Relaxed structures: HfSn2Te6

Biaxial strain was applied to HfSn2Te6 in the (0001) plane. Positive strain is tensile. The atoms and the rest of the lattice relaxed, so that the only stress is the imposed one.

HfSn2Te6 (P-3m1), relaxed in BEEF-vdW (VASP):
{"group": "P-3m1", "cell": {"a": 4.12, "c": 21.074}, "sites": [["Hf", "1a", 0, 0, 0], ["Sn", "2c", 0, 0, 0.3349], ["Te", "2d", "1/3", "2/3", 0.0814], ["Te", "2d", "1/3", "2/3", 0.4212], ["Te", "2d", "1/3", "2/3", 0.7511]]}

HfSn2Te6 (P-3m1), relaxed in optB88-vdW (CP2K):
{"group": "P-3m1", "cell": {"a": 4.147, "c": 20.236}, "sites": [["Hf", "1a", 0, 0, 0], ["Sn", "2c", 0, 0, 0.336], ["Te", "2d", "1/3", "2/3", 0.084], ["Te", "2d", "1/3", "2/3", 0.4277], ["Te", "2d", "1/3", "2/3", 0.7542]]}

HfSn2Te6 (P-3m1), -1% biaxial strain in the (0001) plane, relaxed in r2SCAN+D3(BJ) (our DFT code):
{"group": "P-3m1", "cell": {"a": 4.023, "c": 20.441}, "sites": [["Hf", "1a", 0, 0, 0], ["Sn", "2c", 0, 0, 0.3336], ["Te", "2d", "1/3", "2/3", 0.0844], ["Te", "2d", "1/3", "2/3", 0.4209], ["Te", "2d", "1/3", "2/3", 0.7534]]}

HfSn2Te6 (P-3m1), -1% biaxial strain in the (0001) plane, relaxed in rVV10 (our DFT code):
{"group": "P-3m1", "cell": {"a": 4.109, "c": 19.982}, "sites": [["Hf", "1a", 0, 0, 0], ["Sn", "2c", 0, 0, 0.3367], ["Te", "2d", "1/3", "2/3", 0.0868], ["Te", "2d", "1/3", "2/3", 0.4322], ["Te", "2d", "1/3", "2/3", 0.7549]]}

HfSn2Te6 (P-3m1), -1% biaxial strain in the (0001) plane, relaxed in BEEF-vdW (VASP):
{"group": "P-3m1", "cell": {"a": 4.079, "c": 21.237}, "sites": [["Hf", "1a", 0, 0, 0], ["Sn", "2c", 0, 0, 0.3343], ["Te", "2d", "1/3", "2/3", 0.0817], ["Te", "2d", "1/3", "2/3", 0.4206], ["Te", "2d", "1/3", "2/3", 0.7517]]}

HfSn2Te6 (P-3m1), -1% biaxial strain in the (0001) plane, relaxed in HSE06+D3(BJ) (our DFT code):
{"group": "P-3m1", "cell": {"a": 3.965, "c": 19.3}, "sites": [["Hf", "1a", 0, 0, 0], ["Sn", "2c", 0, 0, 0.3336], ["Te", "2d", "1/3", "2/3", 0.0899], ["Te", "2d", "1/3", "2/3", 0.4253], ["Te", "2d", "1/3", "2/3", 0.7576]]}

HfSn2Te6 (P-3m1), +1% biaxial strain in the (0001) plane, relaxed in r2SCAN+D3(BJ) (our DFT code):
{"group": "P-3m1", "cell": {"a": 4.104, "c": 20.05}, "sites": [["Hf", "1a", 0, 0, 0], ["Sn", "2c", 0, 0, 0.3344], ["Te", "2d", "1/3", "2/3", 0.0841], ["Te", "2d", "1/3", "2/3", 0.4219], ["Te", "2d", "1/3", "2/3", 0.7528]]}

HfSn2Te6 (P-3m1), +1% biaxial strain in the (0001) plane, relaxed in rVV10 (our DFT code):
{"group": "P-3m1", "cell": {"a": 4.193, "c": 19.499}, "sites": [["Hf", "1a", 0, 0, 0], ["Sn", "2c", 0, 0, 0.3387], ["Te", "2d", "1/3", "2/3", 0.0869], ["Te", "2d", "1/3", "2/3", 0.4355], ["Te", "2d", "1/3", "2/3", 0.7531]]}

HfSn2Te6 (P-3m1), +1% biaxial strain in the (0001) plane, relaxed in BEEF-vdW (VASP):
{"group": "P-3m1", "cell": {"a": 4.162, "c": 20.868}, "sites": [["Hf", "1a", 0, 0, 0], ["Sn", "2c", 0, 0, 0.335], ["Te", "2d", "1/3", "2/3", 0.0813], ["Te", "2d", "1/3", "2/3", 0.4216], ["Te", "2d", "1/3", "2/3", 0.7511]]}

HfSn2Te6 (P-3m1), +1% biaxial strain in the (0001) plane, relaxed in HSE06+D3(BJ) (our DFT code):
{"group": "P-3m1", "cell": {"a": 4.045, "c": 18.931}, "sites": [["Hf", "1a", 0, 0, 0], ["Sn", "2c", 0, 0, 0.3349], ["Te", "2d", "1/3", "2/3", 0.0896], ["Te", "2d", "1/3", "2/3", 0.4267], ["Te", "2d", "1/3", "2/3", 0.7563]]}

HfSn2Te6 (P-3m1), +2% biaxial strain in the (0001) plane, relaxed in r2SCAN+D3(BJ) (our DFT code):
{"group": "P-3m1", "cell": {"a": 4.145, "c": 19.771}, "sites": [["Hf", "1a", 0, 0, 0], ["Sn", "2c", 0, 0, 0.3352], ["Te", "2d", "1/3", "2/3", 0.0843], ["Te", "2d", "1/3", "2/3", 0.4231], ["Te", "2d", "1/3", "2/3", 0.7525]]}

HfSn2Te6 (P-3m1), +2% biaxial strain in the (0001) plane, relaxed in rVV10 (our DFT code):
{"group": "P-3m1", "cell": {"a": 4.234, "c": 19.241}, "sites": [["Hf", "1a", 0, 0, 0], ["Sn", "2c", 0, 0, 0.3399], ["Te", "2d", "1/3", "2/3", 0.087], ["Te", "2d", "1/3", "2/3", 0.4372], ["Te", "2d", "1/3", "2/3", 0.7521]]}

HfSn2Te6 (P-3m1), +2% biaxial strain in the (0001) plane, relaxed in BEEF-vdW (VASP):
{"group": "P-3m1", "cell": {"a": 4.203, "c": 20.51}, "sites": [["Hf", "1a", 0, 0, 0], ["Sn", "2c", 0, 0, 0.3361], ["Te", "2d", "1/3", "2/3", 0.0816], ["Te", "2d", "1/3", "2/3", 0.4235], ["Te", "2d", "1/3", "2/3", 0.7508]]}

HfSn2Te6 (P-3m1), +2% biaxial strain in the (0001) plane, relaxed in HSE06+D3(BJ) (our DFT code):
{"group": "P-3m1", "cell": {"a": 4.085, "c": 18.757}, "sites": [["Hf", "1a", 0, 0, 0], ["Sn", "2c", 0, 0, 0.336], ["Te", "2d", "1/3", "2/3", 0.0895], ["Te", "2d", "1/3", "2/3", 0.4281], ["Te", "2d", "1/3", "2/3", 0.7552]]}

HfSn2Te6 (P-3m1), +2% biaxial strain in the (0001) plane, relaxed in optB88-vdW (CP2K):
{"group": "P-3m1", "cell": {"a": 4.233, "c": 19.556}, "sites": [["Hf", "1a", 0, 0, 0], ["Sn", "2c", 0, 0, 0.3404], ["Te", "2d", "1/3", "2/3", 0.0849], ["Te", "2d", "1/3", "2/3", 0.4358], ["Te", "2d", "1/3", "2/3", 0.7507]]}

HfSn2Te6 (P-3m1), +2% biaxial strain in the (0001) plane, other dimensions held, relaxed in r2SCAN+D3(BJ) (our DFT code):
{"group": "P-3m1", "cell": {"a": 4.145, "c": 20.288}, "sites": [["Hf", "1a", 0, 0, 0], ["Sn", "2c", 0, 0, 0.3348], ["Te", "2d", "1/3", "2/3", 0.0825], ["Te", "2d", "1/3", "2/3", 0.4208], ["Te", "2d", "1/3", "2/3", 0.7509]]}

HfSn2Te6 (P-3m1), +2% biaxial strain in the (0001) plane, other dimensions held, relaxed in rVV10 (our DFT code):
{"group": "P-3m1", "cell": {"a": 4.234, "c": 19.754}, "sites": [["Hf", "1a", 0, 0, 0], ["Sn", "2c", 0, 0, 0.3411], ["Te", "2d", "1/3", "2/3", 0.0852], ["Te", "2d", "1/3", "2/3", 0.4365], ["Te", "2d", "1/3", "2/3", 0.7493]]}

HfSn2Te6 (P-3m1), +2% biaxial strain in the (0001) plane, other dimensions held, relaxed in BEEF-vdW (VASP):
{"group": "P-3m1", "cell": {"a": 4.203, "c": 21.077}, "sites": [["Hf", "1a", 0, 0, 0], ["Sn", "2c", 0, 0, 0.3378], ["Te", "2d", "1/3", "2/3", 0.0796], ["Te", "2d", "1/3", "2/3", 0.423], ["Te", "2d", "1/3", "2/3", 0.7469]]}

HfSn2Te6 (P-3m1), +2% biaxial strain in the (0001) plane, other dimensions held, relaxed in HSE06+D3(BJ) (our DFT code):
{"group": "P-3m1", "cell": {"a": 4.085, "c": 19.102}, "sites": [["Hf", "1a", 0, 0, 0], ["Sn", "2c", 0, 0, 0.3356], ["Te", "2d", "1/3", "2/3", 0.0882], ["Te", "2d", "1/3", "2/3", 0.4261], ["Te", "2d", "1/3", "2/3", 0.7544]]}
